Relaxed structures: Nb3Rh

In Nb3Rh, every Nb atom was replaced by Zr, Mo or W. Each began in the structure of Nb3Rh, and the atoms and the lattice relaxed within its symmetry.

Nb3Rh (Pm-3n), relaxed in AM05 (VASP):
{"group": "Pm-3n", "cell": {"a": 5.119}, "sites": [["Nb", "6c", 0, 0.5, 0.25], ["Rh", "2a", 0, 0, 0]]}

Nb3Rh (Pm-3n), relaxed in TM (VASP):
{"group": "Pm-3n", "cell": {"a": 5.13}, "sites": [["Nb", "6c", 0, 0.5, 0.25], ["Rh", "2a", 0, 0, 0]]}

Nb3Rh (Pm-3n), relaxed in HSE03+SOC (our DFT code):
{"group": "Pm-3n", "cell": {"a": 5.128}, "sites": [["Nb", "6c", 0, 0.5, 0.25], ["Rh", "2a", 0, 0, 0]]}

Zr3Rh (Pm-3n), unstable to distortion according to a learned potential, relaxed in r2SCAN (our DFT code):
{"group": "Pm-3n", "cell": {"a": 5.421}, "sites": [["Rh", "2a", 0, 0, 0], ["Zr", "6c", 0, 0.5, 0.25]]}

Zr3Rh (Pm-3n), unstable to distortion according to a learned potential, relaxed in AM05 (VASP):
{"group": "Pm-3n", "cell": {"a": 5.359}, "sites": [["Rh", "2a", 0, 0, 0], ["Zr", "6c", 0, 0.5, 0.25]]}

Zr3Rh (Pm-3n), unstable to distortion according to a learned potential, relaxed in r2SCAN+SOC (our DFT code):
{"group": "Pm-3n", "cell": {"a": 5.421}, "sites": [["Rh", "2a", 0, 0, 0], ["Zr", "6c", 0, 0.5, 0.25]]}

Zr3Rh (Pm-3n), unstable to distortion according to a learned potential, relaxed in TM (VASP):
{"group": "Pm-3n", "cell": {"a": 5.4}, "sites": [["Rh", "2a", 0, 0, 0], ["Zr", "6c", 0, 0.5, 0.25]]}

Zr3Rh (Pm-3n), unstable to distortion according to a learned potential, relaxed in HSE03+SOC (our DFT code):
{"group": "Pm-3n", "cell": {"a": 5.412}, "sites": [["Rh", "2a", 0, 0, 0], ["Zr", "6c", 0, 0.5, 0.25]]}

Zr3Rh (Pm-3n), unstable to distortion according to a learned potential, relaxed in HSE06 (our DFT code):
{"group": "Pm-3n", "cell": {"a": 5.409}, "sites": [["Rh", "2a", 0, 0, 0], ["Zr", "6c", 0, 0.5, 0.25]]}

Mo3Rh (Pm-3n), relaxed in AM05 (VASP):
{"group": "Pm-3n", "cell": {"a": 4.916}, "sites": [["Mo", "6c", 0, 0.5, 0.25], ["Rh", "2a", 0, 0, 0]]}

Mo3Rh (Pm-3n), relaxed in r2SCAN+SOC (our DFT code):
{"group": "Pm-3n", "cell": {"a": 4.956}, "sites": [["Mo", "6c", 0, 0.5, 0.25], ["Rh", "2a", 0, 0, 0]]}

Mo3Rh (Pm-3n), relaxed in TM (VASP):
{"group": "Pm-3n", "cell": {"a": 4.954}, "sites": [["Mo", "6c", 0, 0.5, 0.25], ["Rh", "2a", 0, 0, 0]]}

Mo3Rh (Pm-3n), relaxed in HSE03+SOC (our DFT code):
{"group": "Pm-3n", "cell": {"a": 4.932}, "sites": [["Mo", "6c", 0, 0.5, 0.25], ["Rh", "2a", 0, 0, 0]]}

W3Rh (Pm-3n), relaxed in PBEsol (our DFT code):
{"group": "Pm-3n", "cell": {"a": 4.958}, "sites": [["Rh", "2a", 0, 0, 0], ["W", "6c", 0, 0.5, 0.25]]}

W3Rh (Pm-3n), relaxed in AM05 (VASP):
{"group": "Pm-3n", "cell": {"a": 4.93}, "sites": [["Rh", "2a", 0, 0, 0], ["W", "6c", 0, 0.5, 0.25]]}

W3Rh (Pm-3n), relaxed in r2SCAN+SOC (our DFT code):
{"group": "Pm-3n", "cell": {"a": 4.98}, "sites": [["Rh", "2a", 0, 0, 0], ["W", "6c", 0, 0.5, 0.25]]}

W3Rh (Pm-3n), relaxed in TM (VASP):
{"group": "Pm-3n", "cell": {"a": 4.979}, "sites": [["Rh", "2a", 0, 0, 0], ["W", "6c", 0, 0.5, 0.25]]}

W3Rh (Pm-3n), relaxed in HSE03+SOC (our DFT code):
{"group": "Pm-3n", "cell": {"a": 4.97}, "sites": [["Rh", "2a", 0, 0, 0], ["W", "6c", 0, 0.5, 0.25]]}

W3Rh (Pm-3n), relaxed in HSE06 (our DFT code):
{"group": "Pm-3n", "cell": {"a": 4.963}, "sites": [["Rh", "2a", 0, 0, 0], ["W", "6c", 0, 0.5, 0.25]]}

Mo3Rh (Pm-3n), held on the lattice of Nb3Rh, relaxed in AM05 (VASP):
{"group": "Pm-3n", "cell": {"a": 5.12}, "sites": [["Mo", "6c", 0, 0.5, 0.25], ["Rh", "2a", 0, 0, 0]]}

Mo3Rh (Pm-3n), held on the lattice of Nb3Rh, relaxed in r2SCAN+SOC (our DFT code):
{"group": "Pm-3n", "cell": {"a": 5.148}, "sites": [["Mo", "6c", 0, 0.5, 0.25], ["Rh", "2a", 0, 0, 0]]}

Mo3Rh (Pm-3n), held on the lattice of Nb3Rh, relaxed in TM (VASP):
{"group": "Pm-3n", "cell": {"a": 5.13}, "sites": [["Mo", "6c", 0, 0.5, 0.25], ["Rh", "2a", 0, 0, 0]]}

Mo3Rh (Pm-3n), held on the lattice of Nb3Rh, relaxed in HSE03+SOC (our DFT code):
{"group": "Pm-3n", "cell": {"a": 5.128}, "sites": [["Mo", "6c", 0, 0.5, 0.25], ["Rh", "2a", 0, 0, 0]]}

Mo3Rh (Pm-3n), held on the lattice of Nb3Rh, relaxed in HSE06 (our DFT code):
{"group": "Pm-3n", "cell": {"a": 5.124}, "sites": [["Mo", "6c", 0, 0.5, 0.25], ["Rh", "2a", 0, 0, 0]]}
